Relaxed structures: PbF3

Films of PbF3 with (001) faces were cut to different thicknesses. Each has the bulk's composition, and bare surfaces. The in-plane lattice was held at the bulk's, and all atoms relaxed.

PbF3 (Fm-3m), relaxed in PBEsol:
{"group": "Fm-3m", "cell": {"a": 8.976}, "sites": [["F", "24e", 0, 0, 0.2329], ["Pb", "4a", 0, 0, 0], ["Pb", "4b", 0, 0, 0.5]]}

PbF3 (Fm-3m), relaxed in r2SCAN+rVV10+SOC:
{"group": "Fm-3m", "cell": {"a": 8.958}, "sites": [["F", "24e", 0, 0, 0.2317], ["Pb", "4a", 0, 0, 0], ["Pb", "4b", 0, 0, 0.5]]}

The (001) surface of PbF3 (Fm-3m), 4.5 Å film, relaxed in HSE06:
8
Lattice="6.3755 0 0 0 6.3755 0 0 0 17.1806" pbc="T T F"
F 3.188 3.188 6.612
Pb 0 0 8.59
F 1.674 1.674 8.59
F 4.701 1.674 8.59
Pb 3.188 3.188 8.59
F 1.674 4.701 8.59
F 4.701 4.701 8.59
F 3.188 3.188 10.568

The (001) surface of PbF3 (Fm-3m), 4.5 Å film, relaxed in PBEsol:
8
Lattice="6.3473 0 0 0 6.3473 0 0 0 17.1806" pbc="T T F"
F 3.174 3.174 6.593
Pb 0 0 8.59
F 1.65 1.65 8.59
F 4.698 1.65 8.59
Pb 3.174 3.174 8.59
F 1.65 4.698 8.59
F 4.698 4.698 8.59
F 3.174 3.174 10.588

The (001) surface of PbF3 (Fm-3m), 4.5 Å film, relaxed in r2SCAN:
8
Lattice="6.3611 0 0 0 6.3611 0 0 0 17.1806" pbc="T T F"
F 3.181 3.181 6.6
Pb 0 0 8.59
F 1.663 1.663 8.59
F 4.698 1.663 8.59
Pb 3.181 3.181 8.59
F 1.663 4.698 8.59
F 4.698 4.698 8.59
F 3.181 3.181 10.581

The (001) surface of PbF3 (Fm-3m), 4.5 Å film, relaxed in r2SCAN+rVV10+SOC:
8
Lattice="6.3344 0 0 0 6.3344 0 0 0 17.1806" pbc="T T F"
F 3.167 3.167 6.604
Pb 0 0 8.59
F 1.654 1.654 8.59
F 4.681 1.654 8.59
Pb 3.167 3.167 8.59
F 1.654 4.681 8.59
F 4.681 4.681 8.59
F 3.167 3.167 10.577

The (001) surface of PbF3 (Fm-3m), 9.0 Å film, relaxed in HSE06:
16
Lattice="6.3755 0 0 0 6.3755 0 0 0 21.6692" pbc="T T F"
F 3.188 3.188 6.679
Pb 0 0 8.644
Pb 3.188 3.188 8.671
F 1.714 1.714 8.789
F 4.662 1.714 8.789
F 1.714 4.662 8.789
F 4.662 4.662 8.789
F 3.188 3.188 10.776
F 0 0 10.893
F 1.474 1.474 12.88
F 4.902 1.474 12.88
F 1.474 4.902 12.88
F 4.902 4.902 12.88
Pb 0 0 12.999
Pb 3.188 3.188 13.025
F 0 0 14.99

The (001) surface of PbF3 (Fm-3m), 9.0 Å film, relaxed in PBEsol:
16
Lattice="6.3473 0 0 0 6.3473 0 0 0 21.6692" pbc="T T F"
F 3.174 3.174 6.636
Pb 3.174 3.174 8.646
Pb 0 0 8.66
F 1.686 1.686 8.77
F 4.662 1.686 8.77
F 1.686 4.662 8.77
F 4.662 4.662 8.77
F 3.174 3.174 10.768
F 0 0 10.901
F 1.488 1.488 12.9
F 4.859 1.488 12.9
F 1.488 4.859 12.9
F 4.859 4.859 12.9
Pb 0 0 13.024
Pb 3.174 3.174 13.009
F 0 0 15.033

The (001) surface of PbF3 (Fm-3m), 9.0 Å film, relaxed in r2SCAN:
16
Lattice="6.3611 0 0 0 6.3611 0 0 0 21.6692" pbc="T T F"
F 3.181 3.181 6.74
Pb 0 0 8.587
Pb 3.181 3.181 8.744
F 1.697 1.697 8.853
F 4.665 1.697 8.853
F 1.697 4.665 8.853
F 4.665 4.665 8.853
F 0 0 10.816
F 3.181 3.181 10.854
F 1.484 1.484 12.816
F 4.877 1.484 12.816
F 1.484 4.877 12.816
F 4.877 4.877 12.816
Pb 0 0 12.925
Pb 3.181 3.181 13.082
F 0 0 14.929

The (001) surface of PbF3 (Fm-3m), 9.0 Å film, relaxed in r2SCAN+rVV10+SOC:
16
Lattice="6.3344 0 0 0 6.3344 0 0 0 21.6692" pbc="T T F"
F 3.167 3.167 6.788
Pb 0 0 8.566
Pb 3.167 3.167 8.79
F 1.685 1.685 8.901
F 4.649 1.685 8.901
F 1.685 4.649 8.901
F 4.649 4.649 8.901
F 0 0 10.774
F 3.167 3.167 10.895
F 1.482 1.482 12.768
F 4.853 1.482 12.768
F 1.482 4.853 12.768
F 4.853 4.853 12.768
Pb 0 0 12.88
Pb 3.167 3.167 13.104
F 0 0 14.881

The (001) surface of PbF3 (Fm-3m), 13.5 Å film, relaxed in HSE06:
24
Lattice="6.3755 0 0 0 6.3755 0 0 0 26.1578" pbc="T T F"
F 3.188 3.188 6.637
Pb 3.188 3.188 8.624
Pb 0 0 8.666
F 1.707 1.707 8.74
F 4.669 1.707 8.74
F 1.707 4.669 8.74
F 4.669 4.669 8.74
F 3.188 3.188 10.692
F 0 0 10.979
Pb 0 0 13.079
F 1.452 1.452 13.079
F 4.923 1.452 13.079
Pb 3.188 3.188 13.079
F 1.452 4.923 13.079
F 4.923 4.923 13.079
F 0 0 15.179
F 3.188 3.188 15.466
F 1.707 1.707 17.418
F 4.669 1.707 17.418
F 1.707 4.669 17.418
F 4.669 4.669 17.418
Pb 0 0 17.492
Pb 3.188 3.188 17.534
F 3.188 3.188 19.521

The (001) surface of PbF3 (Fm-3m), 13.5 Å film, relaxed in PBEsol:
24
Lattice="6.3473 0 0 0 6.3473 0 0 0 26.1578" pbc="T T F"
F 3.174 3.174 6.625
Pb 3.174 3.174 8.631
Pb 0 0 8.674
F 1.68 1.68 8.749
F 4.668 1.68 8.749
F 1.68 4.668 8.749
F 4.668 4.668 8.749
F 3.174 3.174 10.723
F 0 0 10.961
Pb 0 0 13.079
F 1.47 1.47 13.079
F 4.877 1.47 13.079
Pb 3.174 3.174 13.079
F 1.47 4.877 13.079
F 4.877 4.877 13.079
F 0 0 15.196
F 3.174 3.174 15.435
F 1.68 1.68 17.408
F 4.668 1.68 17.408
F 1.68 4.668 17.408
F 4.668 4.668 17.408
Pb 0 0 17.484
Pb 3.174 3.174 17.527
F 3.174 3.174 19.533

The (001) surface of PbF3 (Fm-3m), 13.5 Å film, relaxed in r2SCAN:
24
Lattice="6.3611 0 0 0 6.3611 0 0 0 26.1578" pbc="T T F"
F 3.181 3.181 6.651
Pb 0 0 8.662
Pb 3.181 3.181 8.65
F 1.693 1.693 8.782
F 4.668 1.693 8.782
F 1.693 4.668 8.782
F 4.668 4.668 8.782
F 3.181 3.181 10.725
F 0 0 10.96
Pb 0 0 13.079
F 1.461 1.461 13.079
F 4.9 1.461 13.079
Pb 3.181 3.181 13.079
F 1.461 4.9 13.079
F 4.9 4.9 13.079
F 0 0 15.197
F 3.181 3.181 15.433
F 1.693 1.693 17.376
F 4.668 1.693 17.376
F 1.693 4.668 17.376
F 4.668 4.668 17.376
Pb 0 0 17.496
Pb 3.181 3.181 17.508
F 3.181 3.181 19.507

The (001) surface of PbF3 (Fm-3m), 13.5 Å film, relaxed in r2SCAN+rVV10+SOC:
24
Lattice="6.3344 0 0 0 6.3344 0 0 0 26.1578" pbc="T T F"
F 3.167 3.167 6.684
Pb 0 0 8.674
Pb 3.167 3.167 8.679
F 1.683 1.683 8.826
F 4.651 1.683 8.826
F 1.683 4.651 8.826
F 4.651 4.651 8.826
F 3.167 3.167 10.748
F 0 0 10.959
Pb 0 0 13.079
F 1.458 1.458 13.079
F 4.877 1.458 13.079
Pb 3.167 3.167 13.079
F 1.458 4.877 13.079
F 4.877 4.877 13.079
F 0 0 15.199
F 3.167 3.167 15.41
F 1.683 1.683 17.332
F 4.651 1.683 17.332
F 1.683 4.651 17.332
F 4.651 4.651 17.332
Pb 0 0 17.484
Pb 3.167 3.167 17.479
F 3.167 3.167 19.473

The (001) surface of PbF3 (Fm-3m), 18.0 Å film, relaxed in HSE06:
32
Lattice="6.3755 0 0 0 6.3755 0 0 0 30.6464" pbc="T T F"
F 3.188 3.188 6.656
Pb 0 0 8.624
Pb 3.188 3.188 8.645
F 1.708 1.708 8.753
F 4.668 1.708 8.753
F 1.708 4.668 8.753
F 4.668 4.668 8.753
F 3.188 3.188 10.719
F 0 0 10.916
Pb 0 0 13.014
F 1.458 1.458 12.998
F 4.917 1.458 12.998
F 1.458 4.917 12.998
F 4.917 4.917 12.998
Pb 3.188 3.188 13.077
F 0 0 15.077
F 3.188 3.188 15.569
Pb 0 0 17.57
F 1.729 1.729 17.648
F 4.646 1.729 17.648
Pb 3.188 3.188 17.633
F 1.729 4.646 17.648
F 4.646 4.646 17.648
F 3.188 3.188 19.731
F 0 0 19.927
F 1.48 1.48 21.894
F 4.895 1.48 21.894
F 1.48 4.895 21.894
F 4.895 4.895 21.894
Pb 0 0 22.002
Pb 3.188 3.188 22.022
F 0 0 23.991

The (001) surface of PbF3 (Fm-3m), 18.0 Å film, relaxed in PBEsol:
32
Lattice="6.3473 0 0 0 6.3473 0 0 0 30.6464" pbc="T T F"
F 3.174 3.174 6.64
Pb 3.174 3.174 8.647
Pb 0 0 8.656
F 1.68 1.68 8.762
F 4.667 1.68 8.762
F 1.68 4.667 8.762
F 4.667 4.667 8.762
F 3.174 3.174 10.743
F 0 0 10.934
Pb 0 0 13.05
F 1.474 1.474 13.035
F 4.873 1.474 13.035
F 1.474 4.873 13.035
F 4.873 4.873 13.035
Pb 3.174 3.174 13.08
F 0 0 15.137
F 3.174 3.174 15.509
Pb 0 0 17.566
F 1.699 1.699 17.611
F 4.648 1.699 17.611
Pb 3.174 3.174 17.597
F 1.699 4.648 17.611
F 4.648 4.648 17.611
F 3.174 3.174 19.713
F 0 0 19.904
F 1.493 1.493 21.885
F 4.854 1.493 21.885
F 1.493 4.854 21.885
F 4.854 4.854 21.885
Pb 0 0 22
Pb 3.174 3.174 21.99
F 0 0 24.007

The (001) surface of PbF3 (Fm-3m), 18.0 Å film, relaxed in r2SCAN:
32
Lattice="6.3611 0 0 0 6.3611 0 0 0 30.6464" pbc="T T F"
F 3.181 3.181 6.719
Pb 0 0 8.584
Pb 3.181 3.181 8.721
F 1.691 1.691 8.828
F 4.67 1.691 8.828
F 1.691 4.67 8.828
F 4.67 4.67 8.828
F 3.181 3.181 10.803
F 0 0 10.851
Pb 0 0 12.959
F 1.468 1.468 12.956
F 4.893 1.468 12.956
F 1.468 4.893 12.956
F 4.893 4.893 12.956
Pb 3.181 3.181 13.13
F 0 0 15.036
F 3.181 3.181 15.611
Pb 0 0 17.517
F 1.713 1.713 17.691
F 4.649 1.713 17.691
Pb 3.181 3.181 17.688
F 1.713 4.649 17.691
F 4.649 4.649 17.691
F 0 0 19.843
F 3.181 3.181 19.796
F 1.489 1.489 21.819
F 4.872 1.489 21.819
F 1.489 4.872 21.819
F 4.872 4.872 21.819
Pb 0 0 21.925
Pb 3.181 3.181 22.063
F 0 0 23.927

The (001) surface of PbF3 (Fm-3m), 18.0 Å film, relaxed in r2SCAN+rVV10+SOC:
32
Lattice="6.3344 0 0 0 6.3344 0 0 0 30.6464" pbc="T T F"
F 3.167 3.167 6.787
Pb 0 0 8.577
Pb 3.167 3.167 8.785
F 1.68 1.68 8.895
F 4.654 1.68 8.895
F 1.68 4.654 8.895
F 4.654 4.654 8.895
F 0 0 10.822
F 3.167 3.167 10.862
Pb 0 0 12.925
F 1.466 1.466 12.922
F 4.868 1.466 12.922
F 1.466 4.868 12.922
F 4.868 4.868 12.922
Pb 3.167 3.167 13.164
F 0 0 14.996
F 3.167 3.167 15.651
Pb 0 0 17.482
F 1.701 1.701 17.724
F 4.633 1.701 17.724
Pb 3.167 3.167 17.721
F 1.701 4.633 17.724
F 4.633 4.633 17.724
F 0 0 19.784
F 3.167 3.167 19.825
F 1.487 1.487 21.752
F 4.847 1.487 21.752
F 1.487 4.847 21.752
F 4.847 4.847 21.752
Pb 0 0 21.861
Pb 3.167 3.167 22.069
F 0 0 23.86
